Relaxed structures: Sc3InN4

In Sc3InN4, every Sc atom was replaced by Al, Ga or Y. Each began in the structure of Sc3InN4, and the atoms and the lattice relaxed within its symmetry.

Ga3InN4 (C2/m), unstable to distortion according to a learned potential, relaxed in PBE (VASP):
{"group": "C2/m", "cell": {"a": 10.289, "b": 3.071, "c": 5.596, "beta": 98.55}, "sites": [["Ga", "2b", 0, 0.5, 0], ["Ga", "4i", 0.2396, 0, 0.2199], ["In", "2c", 0, 0, 0.5], ["N", "4i", 0.1245, 0.5, 0.3239], ["N", "4i", 0.1317, 0, 0.8648]]}

Y3InN4 (C2/m), relaxed in PBE (VASP):
{"group": "C2/m", "cell": {"a": 11.327, "b": 3.449, "c": 5.959, "beta": 99.38}, "sites": [["In", "2c", 0, 0, 0.5], ["N", "4i", 0.1259, 0.5, 0.3753], ["N", "4i", 0.1273, 0, 0.8828], ["Y", "2b", 0, 0.5, 0], ["Y", "4i", 0.2487, 0.5, 0.7475]]}

Ga3InN4 (C2/m), held on the lattice of Sc3InN4, relaxed in PBE (VASP):
{"group": "C2/m", "cell": {"a": 10.68, "b": 3.239, "c": 5.592, "beta": 99.74}, "sites": [["Ga", "2b", 0, 0.5, 0], ["Ga", "4i", 0.2346, 0, 0.2097], ["In", "2c", 0, 0, 0.5], ["N", "4i", 0.1171, 0.5, 0.3119], ["N", "4i", 0.1406, 0, 0.8517]]}
